Relaxed structures: BiTaO4

In BiTaO4, every Bi atom was replaced by As, Sb or La. Each began in the structure of BiTaO4, and the atoms and the lattice relaxed within its symmetry.

BiTaO4 (Cmc21), relaxed in r2SCAN (our DFT code):
{"group": "Cmc2_1", "cell": {"a": 3.923, "b": 15.146, "c": 5.614}, "sites": [["Bi", "4a", 0, 0.1926, 0.9839], ["O", "4a", 0, 0.0935, 0.436], ["O", "4a", 0, 0.3041, 0.7248], ["O", "4a", 0, 0.3207, 0.1974], ["O", "4a", 0, 0.4829, 0.6512], ["Ta", "4a", 0, 0.4169, 0.9541]]}

BiTaO4 (Cmc21), relaxed in vdW-DF (SIESTA):
{"group": "Cmc2_1", "cell": {"a": 3.971, "b": 15.486, "c": 5.744}, "sites": [["Bi", "4a", 0, 0.1891, 0.9793], ["O", "4a", 0, 0.0899, 0.4347], ["O", "4a", 0, 0.3047, 0.7306], ["O", "4a", 0, 0.3276, 0.2038], ["O", "4a", 0, 0.4805, 0.6444], ["Ta", "4a", 0, 0.4188, 0.9545]]}

AsTaO4 (Cmc21), unstable to distortion according to a learned potential, relaxed in vdW-DF (SIESTA):
{"group": "Cmc2_1", "cell": {"a": 3.914, "b": 15.059, "c": 5.731}, "sites": [["As", "4a", 0, 0.1891, 0.0411], ["O", "4a", 0, 0.0997, 0.3949], ["O", "4a", 0, 0.3007, 0.155], ["O", "4a", 0, 0.3266, 0.6717], ["O", "4a", 0, 0.4815, 0.2345], ["Ta", "4a", 0, 0.4144, 0.9501]]}

LaTaO4 (Cmc21), relaxed in vdW-DF (SIESTA):
{"group": "Cmc2_1", "cell": {"a": 4.001, "b": 15.005, "c": 5.754}, "sites": [["La", "4a", 0, 0.1717, 0.9992], ["O", "4a", 0, 0.086, 0.4197], ["O", "4a", 0, 0.3016, 0.7463], ["O", "4a", 0, 0.3381, 0.219], ["O", "4a", 0, 0.4698, 0.61], ["Ta", "4a", 0, 0.4157, 0.9533]]}
